Relaxed structures: Zr3Te2S

Films of Zr3Te2S with (10-10) faces were cut to different thicknesses. Each has the bulk's composition, and bare surfaces. Indices refer to the conventional cell of the ordered crystal (R32). On the hexagonal axes of the simpler crystal in which S and Te aren't told apart, (10-10) is of the type {11-20}. The in-plane lattice was held at the bulk's, and all atoms relaxed.

The (10-10) surface of Zr3Te2S (R32), 3.7 Å film, relaxed in PBE:
12
Lattice="11.2744 0 0 0 6.402 0 0 0 15.0786" pbc="T T F"
Te 9.53 2.934 5.753
Te 5.602 2.935 5.866
S 1.812 2.934 7.077
Zr 7.677 1.326 7.403
Zr 7.678 4.543 7.403
Zr 3.759 1.333 7.539
Zr 3.758 4.534 7.54
Zr 11.113 1.342 7.675
Zr 11.114 4.527 7.676
S 5.705 6.135 8.002
Te 1.914 6.136 9.213
Te 9.26 6.135 9.326

The (10-10) surface of Zr3Te2S (R32), 5.5 Å film, relaxed in PBE:
18
Lattice="11.2744 0 0 0 6.402 0 0 0 16.9227" pbc="T T F"
Te 9.419 3.163 6.113
Te 5.523 3.477 6.081
S 1.964 3.101 6.845
Zr 7.235 1.271 6.945
Zr 0.198 1.304 6.956
Zr 3.839 1.299 7.128
Te 9.354 6.186 8.216
Zr 7.425 3.95 8.384
Zr 0 3.843 8.461
Zr 3.849 3.95 8.539
S 5.637 6.273 8.461
Te 1.92 6.186 8.707
Zr 7.436 1.299 9.795
Zr 4.039 1.271 9.978
Zr 11.076 1.304 9.966
S 9.31 3.101 10.077
Te 1.856 3.163 10.81
Te 5.752 3.477 10.841

The (10-10) surface of Zr3Te2S (R32), 7.4 Å film, relaxed in PBE:
24
Lattice="11.2744 0 0 0 6.402 0 0 0 18.7667" pbc="T T F"
Te 5.579 3.359 6.129
Te 9.288 3.245 6.159
S 1.994 3.074 6.796
Zr 0.094 1.423 6.903
Zr 7.308 1.263 7.155
Zr 3.876 1.32 7.301
Zr 11.212 3.928 8.433
Zr 7.47 4.184 8.438
Zr 3.844 4.252 8.409
Te 1.774 6.184 8.393
Te 9.441 6.295 8.372
S 5.678 6.286 8.569
S 9.354 3.085 10.198
Zr 3.821 0.728 10.334
Zr 7.562 0.983 10.329
Zr 11.188 1.051 10.358
Te 1.984 2.983 10.374
Te 5.591 3.094 10.395
Zr 11.156 4.521 11.466
Zr 7.724 4.464 11.612
Zr 3.664 4.624 11.863
S 1.764 6.275 11.971
Te 5.745 0.044 12.607
Te 9.453 0.158 12.638

The (10-10) surface of Zr3Te2S (R32), 9.2 Å film, relaxed in PBE:
30
Lattice="11.2744 0 0 0 6.402 0 0 0 20.6108" pbc="T T F"
Te 5.575 3.457 6.148
Te 9.284 3.312 6.163
S 1.994 3.1 6.793
Zr 0.097 1.501 6.907
Zr 7.28 1.335 7.113
Zr 3.88 1.3 7.215
Te 9.43 6.316 8.341
Zr 3.811 4.22 8.387
Te 1.769 6.199 8.392
Zr 11.168 3.937 8.496
Zr 7.509 4.144 8.451
S 5.663 6.291 8.522
Zr 7.555 1.034 10.249
Zr 3.758 0.825 10.305
Te 1.93 3.1 10.324
Te 5.587 3.1 10.287
S 9.395 3.117 10.305
Zr 11.236 1.034 10.362
Zr 7.623 3.937 12.115
S 1.853 6.291 12.089
Zr 0.007 4.144 12.16
Zr 3.705 4.22 12.224
Te 5.748 6.199 12.219
Te 9.361 6.316 12.269
Zr 3.636 1.3 13.396
Zr 0.236 1.335 13.498
Zr 7.419 1.501 13.704
S 5.522 3.1 13.818
Te 9.506 3.312 14.448
Te 1.941 3.457 14.463
